Relaxed structures: Ba2MgAl3Ge4

One point defect at a time was put into Ba2MgAl3Ge4: Al vacancy (4-fold site); Ge vacancy (site 2 of 3); Ge vacancy (site 3 of 3). The perfect cell has 30 atoms. Its lattice was held, and the atoms relaxed.

Ba2MgAl3Ge4 (P-4m2), relaxed in r2SCAN:
{"group": "P-4m2", "cell": {"a": 4.768, "c": 10.28}, "sites": [["Al", "1b", 0.5, 0.5, 0], ["Al", "2g", 0, 0.5, 0.3864], ["Ba", "2g", 0, 0.5, 0.7397], ["Ge", "1c", 0.5, 0.5, 0.5], ["Ge", "1d", 0, 0, 0.5], ["Ge", "2g", 0, 0.5, 0.1321], ["Mg", "1a", 0, 0, 0]]}

Ba2MgAl3Ge4 (P-4m2), relaxed in PBEsol:
{"group": "P-4m2", "cell": {"a": 4.728, "c": 10.18}, "sites": [["Al", "1b", 0.5, 0.5, 0], ["Al", "2g", 0, 0.5, 0.3857], ["Ba", "2g", 0, 0.5, 0.7399], ["Ge", "1c", 0.5, 0.5, 0.5], ["Ge", "1d", 0, 0, 0.5], ["Ge", "2g", 0, 0.5, 0.1324], ["Mg", "1a", 0, 0, 0]]}

A neutral Al vacancy (4-fold site) in Ba2MgAl3Ge4 (P-4m2), 30-atom cell, relaxed in r2SCAN:
{"group": "C222", "cell": {"a": 6.743, "b": 20.229, "c": 10.28}, "sites": [["Al", "4g", 0, 0.1697, 0], ["Al", "4k", 0.25, 0.25, 0.3823], ["Al", "8l", 0.2406, 0.0855, 0.6187], ["Ba", "4k", 0.25, 0.25, 0.7383], ["Ba", "8l", 0.2395, 0.4198, 0.2517], ["Ge", "2c", 0, 0.5, 0.5], ["Ge", "2d", 0, 0, 0.5], ["Ge", "4h", 0, 0.1676, 0.5], ["Ge", "4h", 0, 0.3348, 0.5], ["Ge", "4k", 0.25, 0.25, 0.1318], ["Ge", "8l", 0.2277, 0.0902, 0.8669], ["Mg", "2a", 0, 0, 0], ["Mg", "4g", 0, 0.336, 0]]}

A neutral Al vacancy (4-fold site) in Ba2MgAl3Ge4 (P-4m2), 30-atom cell, relaxed in PBEsol:
{"group": "C222", "cell": {"a": 6.686, "b": 20.058, "c": 10.18}, "sites": [["Al", "4g", 0, 0.1695, 0], ["Al", "4k", 0.25, 0.25, 0.3826], ["Al", "8l", 0.2427, 0.085, 0.6189], ["Ba", "4k", 0.25, 0.25, 0.7387], ["Ba", "8l", 0.2413, 0.4192, 0.2527], ["Ge", "2c", 0, 0.5, 0.5], ["Ge", "2d", 0, 0, 0.5], ["Ge", "4h", 0, 0.1673, 0.5], ["Ge", "4h", 0, 0.3346, 0.5], ["Ge", "4k", 0.25, 0.25, 0.1321], ["Ge", "8l", 0.23, 0.0893, 0.8673], ["Mg", "2a", 0, 0, 0], ["Mg", "4g", 0, 0.336, 0]]}

A neutral Ge vacancy (site 2 of 3) in Ba2MgAl3Ge4 (P-4m2), 30-atom cell, relaxed in r2SCAN:
{"group": "C222", "cell": {"a": 6.743, "b": 20.229, "c": 10.28}, "sites": [["Al", "2b", 0, 0.5, 0], ["Al", "4g", 0, 0.1676, 0], ["Al", "4k", 0.25, 0.25, 0.3902], ["Al", "8l", 0.2219, 0.4128, 0.6112], ["Ba", "4k", 0.25, 0.25, 0.7363], ["Ba", "8l", 0.242, 0.0822, 0.263], ["Ge", "2c", 0, 0.5, 0.5], ["Ge", "4h", 0, 0.1521, 0.5], ["Ge", "4h", 0, 0.3257, 0.5], ["Ge", "4k", 0.25, 0.25, 0.1339], ["Ge", "8l", 0.2483, 0.4175, 0.8661], ["Mg", "2a", 0, 0, 0], ["Mg", "4g", 0, 0.3336, 0]]}

A neutral Ge vacancy (site 2 of 3) in Ba2MgAl3Ge4 (P-4m2), 30-atom cell, relaxed in PBEsol:
{"group": "C222", "cell": {"a": 6.686, "b": 20.058, "c": 10.18}, "sites": [["Al", "2b", 0, 0.5, 0], ["Al", "4g", 0, 0.1671, 0], ["Al", "4k", 0.25, 0.25, 0.3882], ["Al", "8l", 0.2306, 0.4144, 0.6128], ["Ba", "4k", 0.25, 0.25, 0.7374], ["Ba", "8l", 0.2438, 0.0827, 0.2629], ["Ge", "2c", 0, 0.5, 0.5], ["Ge", "4h", 0, 0.1568, 0.5], ["Ge", "4h", 0, 0.328, 0.5], ["Ge", "4k", 0.25, 0.25, 0.1336], ["Ge", "8l", 0.2493, 0.4174, 0.8664], ["Mg", "2a", 0, 0, 0], ["Mg", "4g", 0, 0.3336, 0]]}

A neutral Ge vacancy (site 3 of 3) in Ba2MgAl3Ge4 (P-4m2), 30-atom cell, relaxed in r2SCAN:
29
Lattice="4.7681 4.7681 0 0 0 10.2797 9.5362 -4.7681 0" pbc="T T T"
Mg 9.536 0 0.005
Ge 7.139 -0.01 1.346
Ge 11.933 0.01 1.346
Ge 2.384 0 1.383
Ba 9.534 -2.433 2.653
Ba 4.771 -2.335 2.653
Ba 4.768 2.384 2.758
Al 2.384 0 3.971
Al 7.172 0.005 3.955
Al 11.9 -0.005 3.955
Ge 7.152 -2.384 5.131
Ge 4.783 0.022 5.14
Ge 9.536 0 5.141
Ge 2.383 2.38 5.135
Ge 7.153 2.388 5.135
Ge 4.753 4.746 5.14
Al 4.78 -2.363 6.319
Al 9.524 -2.406 6.319
Al 4.768 2.384 6.444
Ba 2.384 0 7.559
Ba 7.185 0.024 7.592
Ba 11.888 -0.024 7.592
Ge 9.511 -2.51 8.952
Ge 4.793 -2.259 8.952
Al 7.152 -2.384 10.253
Mg 4.756 0.294 10.25
Al 2.398 2.348 10.253
Al 7.138 2.42 10.253
Mg 4.781 4.474 10.25

A neutral Ge vacancy (site 3 of 3) in Ba2MgAl3Ge4 (P-4m2), 30-atom cell, relaxed in PBEsol:
29
Lattice="4.7279 4.7279 0 0 0 10.1802 9.4556 -4.7277 0" pbc="T T T"
Mg 9.456 0 0.003
Ge 7.065 0.003 1.325
Ge 11.846 -0.003 1.325
Ge 2.364 0 1.352
Ba 9.458 -2.428 2.62
Ba 4.726 -2.3 2.62
Ba 4.728 2.364 2.729
Al 2.364 0 3.931
Al 7.107 0.011 3.91
Al 11.804 -0.011 3.91
Ge 7.092 -2.364 5.071
Ge 4.743 0.041 5.112
Ge 9.456 0 5.083
Ge 2.387 2.361 5.106
Ge 7.068 2.367 5.106
Ge 4.713 4.687 5.112
Al 9.452 -2.386 6.264
Al 4.731 -2.342 6.264
Al 4.728 2.364 6.491
Ba 2.364 0 7.487
Ba 7.148 -0.007 7.518
Ba 11.763 0.007 7.518
Ge 9.435 -2.507 8.87
Ge 4.748 -2.22 8.87
Mg 4.718 0.375 10.08
Mg 4.738 4.353 10.08
Al 7.092 -2.364 10.17
Al 2.366 2.334 10.152
Al 7.09 2.394 10.152
